Relaxed structures: SnGe7

One point defect at a time was put into SnGe7: Ge vacancy (site 9 of 14); Ge vacancy (site 11 of 14); Sn vacancy (site 1 of 2). The perfect cell has 32 atoms. Its lattice was held, and the atoms relaxed.

A neutral Ge vacancy (site 11 of 14) in SnGe7 (Pm), 32-atom cell, relaxed in r2SCAN:
31
Lattice="0 -8.1719 0 7.0875 -4.086 0.0005 0.001 4.086 13.4296" pbc="T T T"
Ge 0.136 -3.854 1.253
Ge 3.563 -2.043 1.258
Ge 0.136 -0.232 1.253
Sn 4.146 -6.129 1.646
Sn 6.045 -10.215 2.041
Ge 2.457 -8.208 2.126
Ge 2.457 -4.049 2.126
Ge 5.684 -6.129 4.357
Ge 2.332 -4.04 4.627
Ge 2.332 -0.046 4.627
Ge 5.891 -2.043 4.683
Ge 7.016 -8.084 5.281
Ge 7.016 -4.174 5.281
Ge 3.447 -6.129 5.492
Ge 3.535 -2.043 5.53
Sn 0.043 -4.007 7.938
Sn 0.043 -0.079 7.938
Ge 3.568 -6.129 7.997
Ge 3.615 -2.043 8.022
Ge 1.278 -6.129 8.822
Ge 4.697 -8.157 8.892
Ge 4.697 -4.101 8.892
Ge 1.388 -2.043 9.006
Ge 1.304 2.043 11.305
Ge 4.873 -4.114 11.398
Ge 4.873 0.028 11.398
Ge 1.422 -2.043 11.517
Ge 3.63 -6.129 12.214
Ge 0.168 -4.096 12.215
Ge 0.168 0.01 12.215
Ge 3.829 -2.043 12.323

A neutral Ge vacancy (site 11 of 14) in SnGe7 (Pm), 32-atom cell, relaxed in PBEsol:
31
Lattice="0 -8.1747 0 7.0895 -4.0874 0.0006 0.0013 4.0874 13.3912" pbc="T T T"
Ge 0.076 -3.707 1.307
Ge 3.589 -2.044 1.275
Ge 0.076 -0.38 1.307
Sn 4.224 -6.131 1.644
Sn 6.109 -10.218 1.985
Ge 2.452 -8.194 2.082
Ge 2.452 -4.069 2.082
Ge 5.707 -6.131 4.32
Ge 2.346 -4.046 4.588
Ge 5.885 -2.044 4.639
Ge 2.346 -0.042 4.588
Ge 7.028 -8.096 5.244
Ge 7.028 -4.166 5.244
Ge 3.46 -6.131 5.457
Ge 3.532 -2.044 5.501
Sn 0.037 -3.996 7.901
Sn 0.037 -0.091 7.901
Ge 3.574 -6.131 7.962
Ge 3.608 -2.044 7.994
Ge 1.273 -6.131 8.787
Ge 4.694 -8.163 8.871
Ge 4.694 -4.099 8.871
Ge 1.386 -2.044 9.021
Ge 1.298 2.044 11.271
Ge 4.874 -4.119 11.375
Ge 4.874 0.031 11.375
Ge 1.404 -2.044 11.543
Ge 3.624 -6.131 12.191
Ge 0.154 -4.115 12.222
Ge 0.154 0.027 12.222
Ge 3.825 -2.044 12.294

A neutral Sn vacancy (site 1 of 2) in SnGe7 (Pm), 32-atom cell, relaxed in r2SCAN:
31
Lattice="0 -8.1719 0 7.0875 -4.086 0.0005 0.001 4.086 13.4296" pbc="T T T"
Ge 0.126 0 1.09
Ge 3.468 -6.125 1.223
Ge 0.086 -4.086 1.19
Ge 3.468 -2.047 1.223
Sn 5.93 -10.254 2.12
Ge 2.359 -8.172 2.091
Sn 5.93 -6.09 2.12
Ge 2.367 -4.086 2.083
Ge 2.38 -4.086 4.613
Ge 2.333 0 4.653
Ge 5.954 -6.057 4.79
Ge 5.954 -2.115 4.79
Ge 0.009 -4.086 5.391
Ge 3.559 -6.142 5.459
Ge 3.559 -2.03 5.459
Ge 0.072 0 5.8
Ge 3.523 -6.179 7.951
Sn 0.103 -4.086 8.005
Ge 3.523 -1.993 7.951
Ge 4.701 -8.172 8.834
Ge 4.519 -4.086 8.841
Ge 1.195 -1.763 8.751
Ge 1.195 1.763 8.751
Ge 1.183 -2.007 11.243
Ge 1.183 2.007 11.243
Ge 4.668 -4.086 11.339
Ge 4.701 0 11.348
Ge 0.021 -4.086 12.047
Ge 7.073 -4.086 12.146
Ge 3.503 -6.142 12.171
Ge 3.503 -2.03 12.171

A neutral Sn vacancy (site 1 of 2) in SnGe7 (Pm), 32-atom cell, relaxed in PBEsol:
31
Lattice="0 -8.1747 0 7.0895 -4.0874 0.0006 0.0013 4.0874 13.3912" pbc="T T T"
Ge 0.134 0 1.058
Ge 3.468 -6.129 1.21
Ge 0.086 -4.087 1.207
Ge 3.468 -2.045 1.21
Sn 5.933 -10.271 2.137
Ge 2.358 -8.175 2.099
Sn 5.933 -6.078 2.137
Ge 2.376 -4.087 2.088
Ge 2.393 -4.087 4.613
Ge 2.331 0 4.66
Ge 5.967 -6.05 4.815
Ge 5.967 -2.125 4.815
Ge 0.023 -4.087 5.4
Ge 3.564 -6.148 5.462
Ge 3.564 -2.027 5.462
Ge 0.086 0 5.874
Ge 3.504 -6.176 7.951
Sn 0.168 -4.087 8.028
Ge 3.504 -1.998 7.951
Ge 1.135 -1.61 8.666
Ge 1.135 1.61 8.666
Ge 4.725 -8.175 8.773
Ge 4.612 -4.087 8.771
Ge 1.164 -1.989 11.175
Ge 1.164 1.989 11.175
Ge 4.67 -4.087 11.285
Ge 4.689 0 11.288
Ge 0.013 -4.087 11.971
Ge 3.492 -6.142 12.112
Ge 7.058 -4.087 12.126
Ge 3.492 -2.033 12.112
